Relaxed structures: Pb2TiSnO6

In Pb2TiSnO6, every Pb atom was replaced by Sr or Ba. Each began in the structure of Pb2TiSnO6, and the atoms and the lattice relaxed within its symmetry.

Sr2TiSnO6 (P4mm), unstable to distortion according to a learned potential, relaxed in LDA (VASP):
{"group": "P4mm", "cell": {"a": 5.565, "c": 3.985}, "sites": [["O", "1a", 0, 0, 0.9727], ["O", "1b", 0.5, 0.5, 0.9651], ["O", "4d", 0.2433, 0.2433, 0.4734], ["Sn", "1b", 0.5, 0.5, 0.4631], ["Sr", "2c", 0, 0.5, 0.9454], ["Ti", "1a", 0, 0, 0.4345]]}

Ba2TiSnO6 (P4mm), relaxed in LDA (VASP):
{"group": "P4mm", "cell": {"a": 5.673, "c": 4.085}, "sites": [["Ba", "2c", 0, 0.5, 0.9556], ["O", "1a", 0, 0, 0.982], ["O", "1b", 0.5, 0.5, 0.964], ["O", "4d", 0.243, 0.243, 0.4675], ["Sn", "1b", 0.5, 0.5, 0.4629], ["Ti", "1a", 0, 0, 0.4296]]}

Ba2TiSnO6 (P4mm), held on the lattice of Pb2TiSnO6, relaxed in LDA (VASP):
{"group": "P4mm", "cell": {"a": 5.578, "c": 4.111}, "sites": [["Ba", "2c", 0, 0.5, 0.955], ["O", "1a", 0, 0, 0.9821], ["O", "1b", 0.5, 0.5, 0.9643], ["O", "4d", 0.243, 0.243, 0.4683], ["Sn", "1b", 0.5, 0.5, 0.4627], ["Ti", "1a", 0, 0, 0.4273]]}
